Tetragonal TiCuAl4 from first principles

The starting structure is that of Al2Cu (I4/mmm), with 1/2 of the Cu replaced by Ti in one ordered arrangement.

Structure relaxed by PBE in the program GPAW. Relaxed separately: the machine-learned potential PET-OMAD-S.

Computing times, on virtual CPUs of a shared server
Method | k-points | One run
PBE (GPAW) | 9×9×3 | 56 s on 6 CPUs
PET-OMAD-S | n/a | under 1 s on 1 CPU
One run is the wall time to compute the 12-atom cell from scratch, at fixed geometry with those k-points, plus any analysis of its bands, orbitals and charges, which differs between methods.

The density of states is a broadened average over interpolated bands, and can be 20% or more from the value at the Fermi level itself.

Method | Formation energy (eV/atom) | Volume per atom (Å³) | Bulk modulus (GPa) | Density of states within 0.4 eV of E_F (states/eV per atom)
PBE | 0.035 | 18.28 | n/a | 0.68
PET-OMAD-S | 0.058 | 17.73 | 87 | n/a

It has no band gap in PBE, and the states at the Fermi level are mainly Ti d and Al p.

At 0 K, PET-OMAD-S finds no imaginary vibration in a supercell of 48 atoms. In PBE it is unstable against its elements.

The crystal is tetragonal (P4/nmm). Its primitive cell in JSON:
{"lattice_angstrom": [[2.8548, -2.8548, 0.0], [2.8548, 2.8548, 0.0], [0.0, 0.0, 13.4605]], "species": ["Al", "Al", "Al", "Al", "Al", "Al", "Al", "Al", "Ti", "Ti", "Cu", "Cu"], "fractional": [[0.75, 0.75, 0.5], [0.25, 0.25, 0.5], [0.25, 0.25, 0.2789], [0.75, 0.75, 0.2789], [0.75, 0.75, 0.0], [0.25, 0.25, 0.0], [0.25, 0.25, 0.7211], [0.75, 0.75, 0.7211], [0.25, 0.75, 0.139], [0.75, 0.25, 0.861], [0.25, 0.75, 0.6072], [0.75, 0.25, 0.3928]]}